Relaxed structures: VNi5

A uniaxial stress strained VNi5 along [001]. Positive strain is tensile. Indices refer to the conventional cell of the ordered crystal (C2/m). On the cubic axes of the simpler crystal in which V and Ni aren't told apart, [001] is of the type <110>. The atoms and the rest of the lattice relaxed, so that the only stress is the imposed one.

VNi5 (C2/m), relaxed in r2SCAN+rVV10:
{"group": "C2/m", "cell": {"a": 7.861, "b": 3.446, "c": 4.962, "beta": 108.97}, "sites": [["Ni", "2c", 0, 0, 0.5], ["Ni", "4i", 0.1646, 0.5, 0.3306], ["Ni", "4i", 0.1647, 0.5, 0.8301], ["V", "2a", 0, 0, 0]]}

VNi5 (C2/m), relaxed in HSE06:
{"group": "C2/m", "cell": {"a": 7.909, "b": 3.422, "c": 4.996, "beta": 108.91}, "sites": [["Ni", "2c", 0, 0, 0.5], ["Ni", "4i", 0.1626, 0.5, 0.3277], ["Ni", "4i", 0.1639, 0.5, 0.8313], ["V", "2a", 0, 0, 0]]}

VNi5 (C2/m), +0.5% uniaxial strain along [001], relaxed in r2SCAN:
{"group": "C2/m", "cell": {"a": 7.894, "b": 3.444, "c": 5.002, "beta": 109.03}, "sites": [["Ni", "2c", 0, 0, 0.5], ["Ni", "4i", 0.1644, 0.5, 0.3303], ["Ni", "4i", 0.1646, 0.5, 0.8302], ["V", "2a", 0, 0, 0]]}

VNi5 (C2/m), +0.5% uniaxial strain along [001], relaxed in PBEsol:
{"group": "C2/m", "cell": {"a": 7.862, "b": 3.442, "c": 4.985, "beta": 108.93}, "sites": [["Ni", "2c", 0, 0, 0.5], ["Ni", "4i", 0.1643, 0.5, 0.3301], ["Ni", "4i", 0.1647, 0.5, 0.8304], ["V", "2a", 0, 0, 0]]}

VNi5 (C2/m), +0.5% uniaxial strain along [001], relaxed in r2SCAN+rVV10:
{"group": "C2/m", "cell": {"a": 7.868, "b": 3.434, "c": 4.987, "beta": 109.04}, "sites": [["Ni", "2c", 0, 0, 0.5], ["Ni", "4i", 0.1646, 0.5, 0.3306], ["Ni", "4i", 0.1646, 0.5, 0.8301], ["V", "2a", 0, 0, 0]]}

VNi5 (C2/m), +0.5% uniaxial strain along [001], relaxed in HSE06:
{"group": "C2/m", "cell": {"a": 7.919, "b": 3.408, "c": 5.021, "beta": 108.99}, "sites": [["Ni", "2c", 0, 0, 0.5], ["Ni", "4i", 0.1626, 0.5, 0.3275], ["Ni", "4i", 0.1637, 0.5, 0.8314], ["V", "2a", 0, 0, 0]]}

VNi5 (C2/m), +1% uniaxial strain along [001], relaxed in r2SCAN:
{"group": "C2/m", "cell": {"a": 7.901, "b": 3.432, "c": 5.027, "beta": 109.1}, "sites": [["Ni", "2c", 0, 0, 0.5], ["Ni", "4i", 0.1644, 0.5, 0.3302], ["Ni", "4i", 0.1644, 0.5, 0.8303], ["V", "2a", 0, 0, 0]]}

VNi5 (C2/m), +1% uniaxial strain along [001], relaxed in PBEsol:
{"group": "C2/m", "cell": {"a": 7.868, "b": 3.43, "c": 5.009, "beta": 109.01}, "sites": [["Ni", "2c", 0, 0, 0.5], ["Ni", "4i", 0.1644, 0.5, 0.33], ["Ni", "4i", 0.1646, 0.5, 0.8305], ["V", "2a", 0, 0, 0]]}

VNi5 (C2/m), +1% uniaxial strain along [001], relaxed in r2SCAN+rVV10:
{"group": "C2/m", "cell": {"a": 7.875, "b": 3.421, "c": 5.012, "beta": 109.11}, "sites": [["Ni", "2c", 0, 0, 0.5], ["Ni", "4i", 0.1645, 0.5, 0.8302], ["Ni", "4i", 0.1646, 0.5, 0.3305], ["V", "2a", 0, 0, 0]]}

VNi5 (C2/m), +1% uniaxial strain along [001], relaxed in HSE06:
{"group": "C2/m", "cell": {"a": 7.927, "b": 3.395, "c": 5.046, "beta": 109.1}, "sites": [["Ni", "2c", 0, 0, 0.5], ["Ni", "4i", 0.1627, 0.5, 0.3274], ["Ni", "4i", 0.1635, 0.5, 0.8315], ["V", "2a", 0, 0, 0]]}

VNi5 (C2/m), +1.5% uniaxial strain along [001], relaxed in r2SCAN:
{"group": "C2/m", "cell": {"a": 7.908, "b": 3.419, "c": 5.052, "beta": 109.18}, "sites": [["Ni", "2c", 0, 0, 0.5], ["Ni", "4i", 0.1643, 0.5, 0.8304], ["Ni", "4i", 0.1644, 0.5, 0.3302], ["V", "2a", 0, 0, 0]]}

VNi5 (C2/m), +1.5% uniaxial strain along [001], relaxed in PBEsol:
{"group": "C2/m", "cell": {"a": 7.874, "b": 3.419, "c": 5.034, "beta": 109.09}, "sites": [["Ni", "2c", 0, 0, 0.5], ["Ni", "4i", 0.1644, 0.5, 0.33], ["Ni", "4i", 0.1645, 0.5, 0.8306], ["V", "2a", 0, 0, 0]]}

VNi5 (C2/m), +1.5% uniaxial strain along [001], relaxed in r2SCAN+rVV10:
{"group": "C2/m", "cell": {"a": 7.882, "b": 3.409, "c": 5.037, "beta": 109.18}, "sites": [["Ni", "2c", 0, 0, 0.5], ["Ni", "4i", 0.1644, 0.5, 0.8303], ["Ni", "4i", 0.1646, 0.5, 0.3304], ["V", "2a", 0, 0, 0]]}

VNi5 (C2/m), +1.5% uniaxial strain along [001], relaxed in HSE06:
{"group": "C2/m", "cell": {"a": 7.938, "b": 3.381, "c": 5.071, "beta": 109.22}, "sites": [["Ni", "2c", 0, 0, 0.5], ["Ni", "4i", 0.1626, 0.5, 0.3272], ["Ni", "4i", 0.1634, 0.5, 0.8316], ["V", "2a", 0, 0, 0]]}

VNi5 (C2/m), +1.5% uniaxial strain along [001], other dimensions held, relaxed in r2SCAN:
{"group": "C2/m", "cell": {"a": 7.896, "b": 3.458, "c": 5.052, "beta": 109.2}, "sites": [["Ni", "2c", 0, 0, 0.5], ["Ni", "4i", 0.1645, 0.5, 0.33], ["Ni", "4i", 0.1646, 0.5, 0.8304], ["V", "2a", 0, 0, 0]]}

VNi5 (C2/m), +1.5% uniaxial strain along [001], other dimensions held, relaxed in PBEsol:
{"group": "C2/m", "cell": {"a": 7.869, "b": 3.453, "c": 5.034, "beta": 109.13}, "sites": [["Ni", "2c", 0, 0, 0.5], ["Ni", "4i", 0.1644, 0.5, 0.3298], ["Ni", "4i", 0.1647, 0.5, 0.8306], ["V", "2a", 0, 0, 0]]}

VNi5 (C2/m), +1.5% uniaxial strain along [001], other dimensions held, relaxed in r2SCAN+rVV10:
{"group": "C2/m", "cell": {"a": 7.873, "b": 3.446, "c": 5.037, "beta": 109.22}, "sites": [["Ni", "2c", 0, 0, 0.5], ["Ni", "4i", 0.1646, 0.5, 0.8303], ["Ni", "4i", 0.1647, 0.5, 0.3303], ["V", "2a", 0, 0, 0]]}

VNi5 (C2/m), +1.5% uniaxial strain along [001], other dimensions held, relaxed in HSE06:
{"group": "C2/m", "cell": {"a": 7.923, "b": 3.421, "c": 5.071, "beta": 109.17}, "sites": [["Ni", "2c", 0, 0, 0.5], ["Ni", "4i", 0.1627, 0.5, 0.327], ["Ni", "4i", 0.1637, 0.5, 0.8317], ["V", "2a", 0, 0, 0]]}
